TaPt6Sb (P4/mmm)

TaPt6Sb was derived from TaPd6Sb (P4/mmm) by replacing Pd by Pt.

We optimised the atoms and lattice with plane-wave PBEsol in our DFT code, keeping the symmetry. For comparison we relaxed it with the hybrid HSE06 (our DFT code), the machine-learned potential MACE-MPA-0 and r2SCAN (our DFT code).

Computing times, on virtual CPUs of a shared AMD EPYC server
Method | k-points | One run
PBEsol (our DFT code) | 9×9×5 | 39 s on 1 CPU
r2SCAN (our DFT code) | 9×9×5 | 29 s on 1 CPU
TM (VASP) | 9×9×5 | not given
HSE06 (our DFT code) | 7×7×4 | 43 s on 4 CPUs
MACE-MPA-0 | n/a | under 1 s on 1 CPU
One run is the wall time to compute the 8-atom cell from scratch, at fixed geometry with those k-points, plus any analysis of its bands, orbitals and charges, which differs between methods.

A machine-learned potential finds that this structure, once disturbed, distorts and gains at least 35 meV per atom. PBEsol: This metal's shear constants change too much with the k-mesh or smearing to give. HSE06 tends to make a metal's bands too wide and its moments too large, so a GGA is often nearer to measurement. The density of states is a broadened average over interpolated bands, and can be 20% or more from the value at the Fermi level itself.

data_TaPt6Sb
_symmetry_space_group_name_H-M 'P4/mmm'
_symmetry_Int_Tables_number 123
_cell_length_a 3.971
_cell_length_b 3.971
_cell_length_c 8.121
_cell_angle_alpha 90
_cell_angle_beta 90
_cell_angle_gamma 90
loop_
_atom_site_label
_atom_site_fract_x
_atom_site_fract_y
_atom_site_fract_z
Pt1 0.5 0.5 0
Pt2 0.5 0.5 0.5
Pt3 0 0.5 0.2335
Sb1 0 0 0.5
Ta1 0 0 0

Property | Method and value
Formation energy (eV/atom) | PBEsol gives −0.415, HSE06 gives −0.558, MACE-MPA-0 gives −0.415, r2SCAN gives −0.421
Volume per atom (Å³) | PBEsol gives 16.01, HSE06 gives 16.09, MACE-MPA-0 gives 16.71, r2SCAN gives 16.27
Bulk modulus (GPa) | PBEsol gives 229, MACE-MPA-0 gives 205
Density of states at E_F (states/eV per atom) | PBEsol gives 0.75, HSE06 gives 0.47, r2SCAN gives 0.64
Highest phonon at Γ (cm⁻¹) | PBEsol gives 174, HSE06 gives 178, MACE-MPA-0 gives 157, r2SCAN gives 173

It has no band gap in PBEsol. It has none in HSE06 either.

At 0 K, PBEsol finds no imaginary vibration at the zone centre, though r2SCAN finds a vibration that is very soft or unstable.